Relaxed structures: Hf2TiNiSi4

Shear strain was applied to Hf2TiNiSi4 between [100] and [010]. The strain is the decrease of the right angle between them, in hundredths of a radian. Indices refer to the conventional cell of the ordered crystal (Pm). Only the atoms relaxed in the strained cells.

Hf2TiNiSi4 (Pm), +1.8% shear strain between [100] and [010], relaxed in r2SCAN (VASP):
8
Lattice="5.0359 0.045 0.013 -0.0335 -3.6988 -0.0001 1.254 0.0114 -6.7108" pbc="T T T"
Si 4.788 -1.808 -6.597
Si 3.273 0.028 -6.291
Ni 6.026 0.041 -6.266
Hf 2.206 -1.837 -4.574
Si 4.654 -1.796 -3.605
Si 1.001 0.008 -3.051
Hf 3.411 -3.656 -1.967
Ti 0.954 -1.84 -1.152

Hf2TiNiSi4 (Pm), +1.8% shear strain between [100] and [010], relaxed in PBEsol (GPAW):
8
Lattice="5.0619 0.0455 -0.0009 -0.0337 -3.7396 0 1.2784 0.0115 -6.4875" pbc="T T T"
Si 4.846 -1.824 -6.362
Si 3.296 0.026 -6.095
Ni 6.057 0.046 -5.98
Hf 2.231 -1.86 -4.429
Si 4.681 -1.818 -3.544
Si 1.012 0.008 -2.976
Hf 3.448 -3.696 -1.925
Ti 0.967 -1.861 -1.131

Hf2TiNiSi4 (Pm), +3.6% shear strain between [100] and [010], relaxed in r2SCAN (VASP):
8
Lattice="5.0359 0.09 0.013 -0.067 -3.6988 -0.0002 1.254 0.0227 -6.7108" pbc="T T T"
Si 4.772 -1.765 -6.598
Si 3.272 0.057 -6.291
Ni 6.025 0.082 -6.264
Hf 2.189 -1.825 -4.573
Si 4.637 -1.743 -3.606
Si 1.002 0.017 -3.05
Hf 3.379 -3.614 -1.967
Ti 0.937 -1.83 -1.152

Hf2TiNiSi4 (Pm), +3.6% shear strain between [100] and [010], relaxed in PBEsol (GPAW):
8
Lattice="5.0619 0.091 -0.0009 -0.0674 -3.7396 0 1.2784 0.023 -6.4875" pbc="T T T"
Si 4.832 -1.779 -6.364
Si 3.295 0.052 -6.095
Ni 6.057 0.091 -5.979
Hf 2.213 -1.849 -4.428
Si 4.664 -1.767 -3.546
Si 1.012 0.016 -2.975
Hf 3.415 -3.654 -1.925
Ti 0.95 -1.851 -1.131

Hf2TiNiSi4 (Pm), +5.4% shear strain between [100] and [010], relaxed in r2SCAN (VASP):
8
Lattice="5.0359 0.1351 0.013 -0.1005 -3.6988 -0.0003 1.254 0.0341 -6.7108" pbc="T T T"
Si 4.758 -1.723 -6.6
Si 3.27 0.085 -6.293
Ni 6.025 0.123 -6.262
Hf 2.172 -1.813 -4.571
Si 4.621 -1.691 -3.609
Si 1.002 0.025 -3.049
Hf 3.347 -3.571 -1.968
Ti 0.919 -1.82 -1.152

Hf2TiNiSi4 (Pm), +5.4% shear strain between [100] and [010], relaxed in PBEsol (GPAW):
8
Lattice="5.0619 0.1366 -0.0009 -0.101 -3.7396 0 1.2784 0.0345 -6.4875" pbc="T T T"
Si 4.82 -1.733 -6.367
Si 3.293 0.078 -6.095
Ni 6.057 0.137 -5.977
Hf 2.194 -1.839 -4.425
Si 4.646 -1.716 -3.549
Si 1.011 0.025 -2.973
Hf 3.382 -3.611 -1.925
Ti 0.933 -1.842 -1.13
